Relaxed structures: SrO

In SrO, a fraction x of the O atoms was replaced by S. Every composition used one cell of 8 atoms with 4 of these sites, and the atoms and the lattice relaxed.

Sr4SO3 (Pm-3m), unstable to distortion according to a learned potential, relaxed in PBEsol (VASP):
{"group": "Pm-3m", "cell": {"a": 5.414}, "sites": [["O", "3c", 0, 0.5, 0.5], ["S", "1a", 0, 0, 0], ["Sr", "1b", 0.5, 0.5, 0.5], ["Sr", "3d", 0, 0, 0.5]]}

Sr4SO3 (Pm-3m), unstable to distortion according to a learned potential, relaxed in PBE (GPAW):
{"group": "Pm-3m", "cell": {"a": 5.491}, "sites": [["O", "3c", 0, 0.5, 0.5], ["S", "1a", 0, 0, 0], ["Sr", "1b", 0.5, 0.5, 0.5], ["Sr", "3d", 0, 0, 0.5]]}

Sr2SO (P4/mmm), relaxed in PBEsol (VASP):
{"group": "P4/mmm", "cell": {"a": 3.986, "c": 5.645}, "sites": [["O", "1d", 0.5, 0.5, 0.5], ["S", "1a", 0, 0, 0], ["Sr", "1b", 0, 0, 0.5], ["Sr", "1c", 0.5, 0.5, 0]]}

Sr2SO (P4/mmm), relaxed in PBE (GPAW):
{"group": "P4/mmm", "cell": {"a": 4.044, "c": 5.724}, "sites": [["O", "1d", 0.5, 0.5, 0.5], ["S", "1a", 0, 0, 0], ["Sr", "1b", 0, 0, 0.5], ["Sr", "1c", 0.5, 0.5, 0]]}

Sr4S3O (Pm-3m), unstable to distortion according to a learned potential, relaxed in PBEsol (VASP):
{"group": "Pm-3m", "cell": {"a": 5.824}, "sites": [["O", "1b", 0.5, 0.5, 0.5], ["S", "3d", 0, 0, 0.5], ["Sr", "1a", 0, 0, 0], ["Sr", "3c", 0, 0.5, 0.5]]}

Sr4S3O (Pm-3m), unstable to distortion according to a learned potential, relaxed in PBE (GPAW):
{"group": "Pm-3m", "cell": {"a": 5.909}, "sites": [["O", "1b", 0.5, 0.5, 0.5], ["S", "3d", 0, 0, 0.5], ["Sr", "1a", 0, 0, 0], ["Sr", "3c", 0, 0.5, 0.5]]}
